Tetragonal CsSr2SbO from first principles

This crystal was built from NaSr2SbO (P4/mmm) by replacing Na by Cs.

r2SCAN: meta-GGA DFT (VASP), gave the structure
HSE06: hybrid DFT (VASP), relaxed for itself
PBEsol: plane-wave DFT (Quantum ESPRESSO), relaxed for itself
MACE-MPA-0: machine-learned potential, relaxed for itself

Computing times, on virtual CPUs of a shared Intel Xeon server
Method | k-points | One run
r2SCAN (VASP) | 5×5×5 | not given
PBEsol (Quantum ESPRESSO) | 5×5×5 | 4.7 min on 1 CPU
rSCAN (GPAW) | 5×5×5 | not given
HSE06 (VASP) | 3×3×3 | not given
MACE-MPA-0 | n/a | under 1 s on 1 CPU
One run is the wall time to compute the 5-atom cell from scratch, at fixed geometry with those k-points, plus any analysis of its bands, orbitals and charges, which differs between methods. Semilocal runs correct the energies, forces and stresses of HSE06 (VASP) for a coarse k-mesh, and a single run's time leaves them out.

A machine-learned potential finds that this structure, once disturbed, distorts and gains at least 76 meV per atom. Spin-orbit coupling is left out of the properties listed below, though the crystal holds Sb. The HSE06 k-mesh is coarse, which can put its gap about 0.05 eV off.

Property | r2SCAN | HSE06 | PBEsol | MACE-MPA-0
Band gap (eV) | 0.22 | 0.41 | 0.00 | n/a
Formation energy (eV/atom) | −1.494 | −1.352 | −1.358 | −1.357
Volume per atom (Å³) | 30.67 | 30.47 | 29.31 | 30.36
Bulk modulus (GPa) | n/a | n/a | 40 | 37
Harmonic-mean electron mass (m_e) | n/a | 0.144 | n/a | n/a
Harmonic-mean hole mass (m_e) | n/a | 0.23 | n/a | n/a
Shear modulus (GPa) | n/a | n/a | 22 | 20
Debye temperature from elasticity (K) | n/a | n/a | 226 | 213
Highest TO phonon at Γ (cm⁻¹) | n/a | n/a | 317 | 292

The r2SCAN gap is so narrow that the bands may be crossed or inverted.

At 0 K, PBEsol finds it unstable, with imaginary vibration at the zone centre (down to 90i cm⁻¹).

{"space_group": "P4/mmm (No. 123)", "abc_angstrom": [5.28, 5.28, 5.501], "angles": [90, 90, 90], "sites": [["O", "1b", 0, 0, 0.5], ["Cs", "1a", 0, 0, 0], ["Sr", "2e", 0, 0.5, 0.5], ["Sb", "1c", 0.5, 0.5, 0]]}

Cs has 2 O at 2.75 and 4 Sb at 3.73 Å.